Relaxed structures: In3GaSe3S

In In3GaSe3S, one Ga atom in 4 was replaced by Si, Zn or Ge. All runs used one cell of 32 atoms, in which the atoms and the lattice relaxed.

In3GaSe3S (P3m1), relaxed in PBE+D3(BJ) (GPAW):
{"group": "P3m1", "cell": {"a": 3.92, "c": 16.262}, "sites": [["Ga", "1a", 0, 0, 0.5803], ["In", "1a", 0, 0, 0.4191], ["In", "1b", "1/3", "2/3", 0.0862], ["In", "1b", "1/3", "2/3", 0.9157], ["S", "1b", "1/3", "2/3", 0.348], ["Se", "1b", "1/3", "2/3", 0.6493], ["Se", "1c", "2/3", "1/3", 0.1686], ["Se", "1c", "2/3", "1/3", 0.8328]]}

Si substituting for Ga in In3GaSe3S (P3m1), 1 in 4, spin-polarized, relaxed in PBE+D3(BJ) (GPAW):
{"group": "P3m1", "cell": {"a": 7.869, "c": 16.147}, "sites": [["Ga", "3d", 0.3253, 0.1626, 0.5806], ["In", "1a", 0, 0, 0.0874], ["In", "1a", 0, 0, 0.9158], ["In", "1b", "1/3", "2/3", 0.4221], ["In", "3d", 0.3273, 0.1637, 0.4186], ["In", "3d", 0.5008, 0.0016, 0.0865], ["In", "3d", 0.5012, 0.0024, 0.9145], ["S", "1a", 0, 0, 0.343], ["S", "3d", 0.0021, 0.501, 0.3508], ["Se", "1a", 0, 0, 0.6533], ["Se", "1c", "2/3", "1/3", 0.1704], ["Se", "1c", "2/3", "1/3", 0.8288], ["Se", "3d", 0.0133, 0.5066, 0.6459], ["Se", "3d", 0.1666, 0.3331, 0.8325], ["Se", "3d", 0.1673, 0.3346, 0.1688], ["Si", "1b", "1/3", "2/3", 0.5847]]}

Zn substituting for Ga in In3GaSe3S (P3m1), 1 in 4, spin-polarized, relaxed in PBE+D3(BJ) (GPAW):
{"group": "P3m1", "cell": {"a": 7.871, "c": 15.965}, "sites": [["Ga", "3d", 0.3389, 0.1695, 0.5822], ["In", "1a", 0, 0, 0.0869], ["In", "1a", 0, 0, 0.9131], ["In", "1b", "1/3", "2/3", 0.4252], ["In", "3d", 0.3365, 0.1682, 0.4177], ["In", "3d", 0.5001, 0.0003, 0.9135], ["In", "3d", 0.5003, 0.0006, 0.0875], ["S", "1a", 0, 0, 0.3481], ["S", "3d", 0.0019, 0.501, 0.3463], ["Se", "1a", 0, 0, 0.6471], ["Se", "1c", "2/3", "1/3", 0.1711], ["Se", "1c", "2/3", "1/3", 0.8301], ["Se", "3d", 0.1665, 0.333, 0.1701], ["Se", "3d", 0.1669, 0.3337, 0.8299], ["Se", "3d", 0.5011, 0.0021, 0.6494], ["Zn", "1b", "1/3", "2/3", 0.5883]]}

Ge substituting for Ga in In3GaSe3S (P3m1), 1 in 4, spin-polarized, relaxed in PBE+D3(BJ) (GPAW):
{"group": "P3m1", "cell": {"a": 7.887, "c": 16.198}, "sites": [["Ga", "3d", 0.3324, 0.1662, 0.5793], ["Ge", "1b", "1/3", "2/3", 0.5876], ["In", "1a", 0, 0, 0.0864], ["In", "1a", 0, 0, 0.9149], ["In", "1b", "1/3", "2/3", 0.4175], ["In", "3d", 0.3328, 0.1664, 0.4177], ["In", "3d", 0.5001, 0.0002, 0.9155], ["In", "3d", 0.5001, 0.0003, 0.0869], ["S", "1a", 0, 0, 0.3471], ["S", "3d", 0.5003, 0.0006, 0.3475], ["Se", "1a", 0, 0, 0.6486], ["Se", "1c", "2/3", "1/3", 0.1692], ["Se", "1c", "2/3", "1/3", 0.8328], ["Se", "3d", 0.1665, 0.3331, 0.1686], ["Se", "3d", 0.167, 0.3339, 0.8328], ["Se", "3d", 0.5054, 0.0108, 0.6503]]}
